Computed properties of Zn4S2SeTe (Cm)

The starting structure is that of ZnS (F-43m), with 1/4 of the S replaced by Se and 1/4 of the S replaced by Te in one ordered arrangement.

The geometry is from PBE (GPAW, 500 eV cutoff) under symmetry constraints. Single-point runs followed with the hybrid HSE06@PBE (GPAW). Values from the machine-learned potential PET-MAD-S 1.6+D3(BJ) follow a separate relaxation.

Computing times, on virtual CPUs of a shared server
Method | k-points | One run
PBE (GPAW) | 7×7×4 | 4.6 min on 4 CPUs
HSE06@PBE (GPAW) | 4×4×2 | 7.3 min on 2 CPUs
PET-MAD-S 1.6+D3(BJ) | n/a | under 1 s on 1 CPU
One run is the wall time to compute the 8-atom cell from scratch, at fixed geometry with those k-points, plus any analysis of its bands, orbitals and charges, which differs between methods.

Spin-orbit coupling is left out of the properties listed below, though the crystal holds Te. The formation energy's elemental references include the S8 molecule.

data_Zn4S2SeTe
_symmetry_space_group_name_H-M 'Cm'
_symmetry_Int_Tables_number 8
_cell_length_a 13.338
_cell_length_b 4.03
_cell_length_c 6.97
_cell_angle_alpha 90
_cell_angle_beta 100.2
_cell_angle_gamma 90
loop_
_atom_site_label
_atom_site_fract_x
_atom_site_fract_y
_atom_site_fract_z
S1 0.8132 0 0.9408
S2 0.558 0 0.1772
Zn1 0.9943 0 0.0084
Zn2 0.5134 0 0.4933
Zn3 0.738 0 0.2224
Zn4 0.2541 0 0.7746
Se1 0.0661 0 0.6974
Te1 0.3128 0 0.4358

Band gap (eV): PBE gives 0.93, HSE06@PBE gives 1.79
Formation energy (eV/atom): PBE gives −0.672, PET-MAD-S 1.6+D3(BJ) gives −0.849
Volume per atom (Å³): PBE gives 23.05, PET-MAD-S 1.6+D3(BJ) gives 22.03
Bulk modulus (GPa): PET-MAD-S 1.6+D3(BJ) gives 66

In PBE the gap is direct; the conduction edge is mainly Zn s. The force field Stillinger-Weber disagrees on the bulk modulus, giving 85 GPa.

At 0 K, PBE finds no imaginary vibration at the zone centre.